La3SO3 (R-3)

The starting structure is a calculated one from the Alexandria database (agm003541275).

Method
Structure relaxed by r2SCAN in the program VASP. Also run on that structure: the hybrid HSE06 (VASP). Relaxed separately: PBEsol (VASP) and the machine-learned potential SevenNet-l3i5.

Computing times, on virtual CPUs of a shared Intel Xeon server
Method | k-points | One run
r2SCAN (VASP) | 5×5×5 | 6.6 min on 16 CPUs
PBEsol (VASP) | 5×5×5 | 3.5 min on 8 CPUs
rMS-RPBEl (VASP) | 5×5×5 | 12 min on 4 CPUs
HSE06 (VASP) | 3×3×3 | 18 min on 16 CPUs
SevenNet-l3i5 | n/a | 1.2 s on 1 CPU
One run is the wall time to compute the 14-atom cell from scratch, at fixed geometry with those k-points, plus any analysis of its bands, orbitals and charges, which differs between methods.

The formation energy's elemental references include the S8 molecule.

Properties
Method | Band gap (eV) | Formation energy (eV/atom) | Volume per atom (Å³) | Bulk modulus (GPa)
r2SCAN | 0.42 | −3.390 | 21.03 | n/a
HSE06 | 0.91 | n/a | n/a | n/a
PBEsol | 0.15 | −3.132 | 20.40 | n/a
SevenNet-l3i5 | n/a | −3.079 | 21.77 | 77

In r2SCAN the gap is indirect; the conduction edge is mainly La d. r2SCAN in the program GPAW has no result, as it didn't converge within the allowed steps.

Stability
At 0 K, SevenNet-l3i5 finds no imaginary vibration at the zone centre.

Structure
The crystal is trigonal (R-3). Its primitive cell in extended XYZ format, in Å:
14
Lattice="3.5041 2.0231 6.9209 -3.5041 2.0231 6.9209 0 -4.0462 6.9209" pbc="T T T"
O -2.326 0.004 7.818
O 2.326 -0.004 12.944
O 1.166 2.013 7.818
O -1.166 -2.013 12.944
O 1.16 -2.017 7.818
O -1.16 2.017 12.944
S 0 0 17.301
S 0 0 3.461
La -1.169 -2.021 8.445
La 1.169 2.021 12.318
La -1.166 2.023 8.445
La 1.166 -2.023 12.318
La 2.335 -0.001 8.445
La -2.335 0.001 12.318

La has 4 O at 2.41 to 2.43 and 2 S at 3.03 to 3.04 Å.